Relaxed structures: RbAuSe

One point defect at a time was put into strained RbAuSe: Rb vacancy; Au vacancy; Rb-on-Au antisite. The perfect cell has 24 atoms. Its lattice was held, and the atoms relaxed.

RbAuSe (Cmcm), under +1.5% of biaxial strain in the (001) plane, relaxed in PBEsol (VASP):
{"group": "Cmcm", "cell": {"a": 6.863, "b": 8.484, "c": 6.704}, "sites": [["Au", "4a", 0, 0, 0], ["Rb", "4c", 0, 0.3622, 0.75], ["Se", "4c", 0, 0.2063, 0.25]]}

A neutral Rb vacancy in RbAuSe (Cmcm), under +1.5% of biaxial strain in the (001) plane, 24-atom cell, spin-polarized, relaxed in PBEsol (VASP):
{"group": "Fmm2", "cell": {"a": 13.408, "b": 13.726, "c": 16.967}, "sites": [["Au", "8d", 0.123, 0, 0.3715], ["Au", "8d", 0.1266, 0, 0.8776], ["Au", "16e", 0.1247, 0.2454, 0.1269], ["Rb", "4a", 0, 0, 0.0586], ["Rb", "8b", 0.25, 0.25, 0.446], ["Rb", "8c", 0, 0.2481, 0.3084], ["Rb", "8d", 0.2265, 0, 0.683], ["Se", "4a", 0, 0, 0.2679], ["Se", "4a", 0, 0, 0.7769], ["Se", "8b", 0.25, 0.25, 0.2291], ["Se", "8c", 0, 0.2475, 0.0249], ["Se", "8d", 0.2446, 0, 0.4759]]}

A neutral Au vacancy in RbAuSe (Cmcm), under +1.5% of biaxial strain in the (001) plane, 24-atom cell, spin-polarized, relaxed in PBEsol (VASP):
{"group": "C2/m", "cell": {"a": 13.408, "b": 13.726, "c": 10.813, "beta": 128.32}, "sites": [["Au", "2b", 0, 0.5, 0], ["Au", "4f", 0.25, 0.25, 0.5], ["Au", "4h", 0, 0.2536, 0.5], ["Au", "4i", 0.2484, 0, 0.9927], ["Rb", "4i", 0.187, 0, 0.6283], ["Rb", "4i", 0.2248, 0.5, 0.6733], ["Rb", "8j", 0.0565, 0.2453, 0.8601], ["Se", "4i", 0.0246, 0.5, 0.7977], ["Se", "4i", 0.0253, 0, 0.7834], ["Se", "8j", 0.228, 0.2506, 0.7056]]}

A neutral Rb-on-Au antisite in RbAuSe (Cmcm), under +1.5% of biaxial strain in the (001) plane, 24-atom cell, relaxed in PBEsol (VASP):
{"group": "C2/m", "cell": {"a": 13.408, "b": 13.726, "c": 10.813, "beta": 128.32}, "sites": [["Au", "2b", 0, 0.5, 0], ["Au", "4f", 0.25, 0.25, 0.5], ["Au", "4h", 0, 0.2636, 0.5], ["Au", "4i", 0.2439, 0, 0.9784], ["Rb", "2a", 0, 0, 0], ["Rb", "4i", 0.177, 0.5, 0.6087], ["Rb", "4i", 0.2044, 0, 0.6326], ["Rb", "8j", 0.0595, 0.2511, 0.8526], ["Se", "4i", 0.0269, 0, 0.7389], ["Se", "4i", 0.0305, 0.5, 0.8004], ["Se", "8j", 0.2302, 0.2607, 0.7073]]}
